Ge3Zr2HfO9 (P-3m1)

Ge3Zr2HfO9 was modelled from Pb3Zr2TiO9 (P3m1) by replacing Pb by Ba, then replacing Ti by Hf, then replacing Ba by Ge.

The geometry is from PBE (VASP, 520 eV cutoff) under symmetry constraints. Values from the machine-learned potential MACE-MPA-0 follow a separate relaxation.

Computing times, on virtual CPUs of a shared server
Method | k-points | One run
PBE (VASP) | 5×5×4 | 5.3 min on 1 CPU
MACE-MPA-0 | n/a | under 1 s on 1 CPU
One run is the wall time to compute the 15-atom cell from scratch, at fixed geometry with those k-points, plus any analysis of its bands, orbitals and charges, which differs between methods.

An atom moved by 1.1 Å as the cell relaxed, so its bonds may not be those that it was built with. A machine-learned potential finds that this structure, once disturbed, distorts and gains at least 208 meV per atom.

Band gap (eV): PBE gives 1.93
Formation energy (eV/atom): PBE gives −2.232, MACE-MPA-0 gives −2.322
Volume per atom (Å³): PBE gives 14.59, MACE-MPA-0 gives 14.79
Harmonic-mean electron mass (m_e): PBE gives 0.579
Harmonic-mean hole mass (m_e): PBE gives 1.84

In PBE the gap is indirect; the valence edge is mainly O p; the conduction edge is mainly Ge p.

At 0 K, MACE-MPA-0 finds it unstable, with imaginary vibration at the zone centre (down to 207i cm⁻¹).

The crystal is trigonal (P-3m1). Its primitive cell in fractional coordinates:
a, b, c = 5.869, 5.869, 7.337 Å; α, β, γ = 90°, 90°, 120°
O 0.4889 0.9779 0.521
O 0.8333 0.6667 0.841
O 0.1777 0.3554 0.1611
O 0.4889 0.5111 0.521
O 0.8333 0.1667 0.841
O 0.1777 0.8223 0.1611
O 0.0221 0.5111 0.521
O 0.3333 0.1667 0.841
O 0.6446 0.8223 0.1611
Hf 0.3333 0.6667 0.341
Zr 0.6667 0.3333 0.619
Zr 0 0 0.0631
Ge 0.3333 0.6667 0.841
Ge 0.6667 0.3333 0.0246
Ge 0 0 0.6574

Hf has 2 Ge at 3.67 and 6 O at 2.06 Å.